Crystal record: AlGeSb (R-3m)

This crystal was modelled from GaGeSb (R-3m) by replacing Ga by Al.

Structure relaxed by r2SCAN in a DFT program. Relaxed separately: PBEsol and the machine-learned potential PET-OMAD-S.

Computing times, on virtual CPUs of a shared AMD EPYC server
Method | k-points | One run
r2SCAN | 10×10×10 | 61 s on 1 CPU
PBEsol | 10×10×10 | 66 s on 1 CPU
HSE06 | 8×8×8 | 30 s on 8 CPUs
PET-OMAD-S | n/a | under 1 s on 1 CPU
One run is the wall time to compute the 6-atom cell from scratch, at fixed geometry with those k-points, plus any analysis of its bands, orbitals and charges, which differs between methods.

For the thermal conductivity, force constants were fitted to randomly displaced supercells, with k-meshes of their own, for the phonons' Boltzmann equation with three-phonon, four-phonon and isotope scattering. The crystal is perfect, ordered and at its 0 K volume, and conduction and scattering by electrons are left out. With r2SCAN or PBEsol, half of about 90 measured crystals came within a fifth and nine in ten within a factor of 2, not counting the softest and most anharmonic, for which no value is given. Where a gap was too narrow for Born charges, long-range dipole forces are left out, which in tests changed a value by up to about 10%. A learned potential lacks long-range dipole forces, and is typically 10 to 25% from DFT.

Property | r2SCAN | PBEsol | PET-OMAD-S
Formation energy (eV/atom) | −0.018 | 0.059 | 0.059
Volume per atom (Å³) | 27.70 | 27.44 | 27.59
Mean lattice thermal conductivity at 300 K (W/(m K)) | 25.6 | 17.5 | 14.1
Bulk modulus (GPa) | n/a | 54 | 50

It has no band gap in r2SCAN, and the states at the Fermi level are mainly Sb p and Ge p. It has none in HSE06 either.

At 0 K, r2SCAN finds no imaginary vibration at the zone centre.

data_AlGeSb
_symmetry_space_group_name_H-M 'R-3m'
_symmetry_Int_Tables_number 166
_cell_length_a 4.249
_cell_length_b 4.249
_cell_length_c 31.884
_cell_angle_alpha 90
_cell_angle_beta 90
_cell_angle_gamma 120
loop_
_atom_site_label
_atom_site_fract_x
_atom_site_fract_y
_atom_site_fract_z
Al1 0 0 0.0405
Ge1 0 0 0.1782
Sb1 0 0 0.2616